Computed properties of InGa2Ge (R-3m)

InGa2Ge was built from InGa2Al (R-3m) by replacing Al by Ge.

Method
Structure relaxed by r2SCAN in our DFT code. Relaxed separately: the hybrid HSE06 (our DFT code).

Computing times, on virtual CPUs of a shared AMD EPYC server
Method | k-points | One run
r2SCAN (our DFT code) | 14×14×14 | 91 s on 1 CPU
r2SCAN+SOC (our DFT code) | 14×14×14 | 89 s on 2 CPUs
mBEEF (VASP) | 14×14×14 | not given
HSE06 (our DFT code) | 11×11×11 | 35 s on 12 CPUs
One run is the wall time to compute the 4-atom cell from scratch, at fixed geometry with those k-points, plus any analysis of its bands, orbitals and charges, which differs between methods.

The plasma energy is the unscreened one, from the bands' slopes on the Fermi surface, which was sampled on a fine grid of its own, and not on the k-mesh. It is not the plasmon's energy, which is shifted by transitions between bands. Among metals that have been measured, Drude fits to optical data mostly come within 10% of such values for simple and noble metals. They are up to about 40% lower for transition metals and their compounds, and lower still for strongly correlated ones. The mean over directions is a root mean square. The product ρλ of resistivity and mean free path follows from the Fermi surface alone, which was sampled on a fine grid of its own, and not on the k-mesh. It assumes one mean free path λ for all electrons, and gives neither ρ nor λ by itself. The smaller it is, the less resistivity a thin film's or wire's surfaces add. As a guide to real films it is rough: among metals that have been measured, fits to resistivity against thickness match it for some, and are larger for most, at times tenfold. The mean over directions is a harmonic one. HSE06 tends to make a metal's bands too wide and its moments too large, so a GGA is often nearer to measurement.

Structure
The crystal is trigonal (R-3m). Its primitive cell in POSCAR format:
InGa2Ge
1.0
-3.0806 0 0
1.5403 -2.6679 0
1.5403 0.8893 10.0086
Ge Ga In
1 2 1
Direct
0 0.5 0.5
0.4868 0.2434 0.7302
0.5132 0.7566 0.2698
0 0 0

Stability
At 0 K, PBEsol in our DFT code finds almost no stiffness against one strain. In r2SCAN it is unstable against its elements.

Properties
Property | Method and value
Formation energy (eV/atom) | r2SCAN gives 0.247, HSE06 gives 0.180
Volume per atom (Å³) | r2SCAN gives 20.56, HSE06 gives 20.87
Drude plasma energy (mean over directions), in eV | r2SCAN gives 10.36
Resistivity times mean free path, ρλ (mean over directions), in 10⁻¹⁶ Ω m² | r2SCAN gives 6.58

It has no band gap in r2SCAN. It has none in HSE06 either. The machine-learned potential PET-MAD-S 1.6 has no result, as its cell changes shape by over a third as it relaxes.